Relaxed structures: TlIO3

In TlIO3, a fraction x of the I atoms was replaced by Nb. Every composition used one cell of 10 atoms with 2 of these sites, and the atoms and the lattice relaxed.

TlIO3 (R3m), relaxed in BEEF-vdW (VASP):
{"group": "R3m", "cell": {"a": 6.474, "c": 8.6}, "sites": [["I", "3a", 0, 0, 0.5023], ["O", "9b", 0.0408, 0.5204, 0.0728], ["Tl", "3a", 0, 0, 0.9854]]}

Tl2NbIO6 (R3m), unstable to distortion according to a learned potential, relaxed in PBEsol (our DFT code):
{"group": "R3m", "cell": {"a": 5.938, "c": 15.035}, "sites": [["I", "3a", 0, 0, 0.253], ["Nb", "3a", 0, 0, 0.7578], ["O", "9b", 0.174, 0.3479, 0.858], ["O", "9b", 0.176, 0.3521, 0.3682], ["Tl", "3a", 0, 0, 0.0122], ["Tl", "3a", 0, 0, 0.5049]]}

Tl2NbIO6 (R3m), unstable to distortion according to a learned potential, relaxed in BEEF-vdW (VASP):
{"group": "R3m", "cell": {"a": 6.14, "c": 15.765}, "sites": [["I", "3a", 0, 0, 0.2488], ["Nb", "3a", 0, 0, 0.755], ["O", "9b", 0.1788, 0.3575, 0.8594], ["O", "9b", 0.1798, 0.3595, 0.3708], ["Tl", "3a", 0, 0, 0.0111], ["Tl", "3a", 0, 0, 0.5007]]}

TlNbO3 (R3m), relaxed in r2SCAN (our DFT code):
{"group": "R3m", "cell": {"a": 5.795, "c": 7.149}, "sites": [["Nb", "3a", 0, 0, 0.5147], ["O", "9b", 0.0062, 0.5031, 0.0546], ["Tl", "3a", 0, 0, 0.0276]]}

TlNbO3 (R3m), relaxed in PBEsol (our DFT code):
{"group": "R3m", "cell": {"a": 5.755, "c": 7.082}, "sites": [["Nb", "3a", 0, 0, 0.5174], ["O", "9b", 0.0039, 0.502, 0.0531], ["Tl", "3a", 0, 0, 0.0296]]}
